Computed properties of LiGaSSe (P-6m2)

LiGaSSe was modelled from InGaSSe (P-6m2; itself made from InSe by substitution) by replacing In by Li.

Quantum ESPRESSO relaxed the cell in PBE+D3(BJ), with GBRV 1.5 ultrasoft PBE pseudopotentials, cutoffs of 50 Ry for the orbitals and 400 Ry for the density, and Gaussian smearing of 0.1 eV.

Computing times, on virtual CPUs of a shared server
Method | k-points | One run
PBE+D3(BJ) (Quantum ESPRESSO) | 11×11×2 | 3.1 min on 8 CPUs
One run is the wall time to compute the 8-atom cell from scratch, at fixed geometry with those k-points, plus any analysis of its bands, orbitals and charges, which differs between methods.

A machine-learned potential finds that this structure, once disturbed, distorts and gains at least 280 meV per atom. The density of states is a broadened average over interpolated bands, and can be 20% or more from the value at the Fermi level itself. The formation energy's elemental references include the S8 molecule.

The crystal is hexagonal (P-6m2). Its primitive cell in POSCAR format:
LiGaSSe
1.0
3.5334 0 0
-1.7667 3.0601 0
0 0 16.3368
S Ga Se Li
2 2 2 2
Direct
0.3333 0.6667 0.6426
0.3333 0.6667 0.3574
0 0 0.5749
0 0 0.4251
0.6667 0.3333 0.8277
0.6667 0.3333 0.1723
0.3333 0.6667 0.9076
0.3333 0.6667 0.0924

Property | PBE+D3(BJ)
Formation energy (eV/atom) | −0.463
Volume per atom (Å³) | 22.08
Density of states at E_F (states/eV per atom) | 0.40

It has no band gap in PBE+D3(BJ), and the states at the Fermi level are mainly Se p.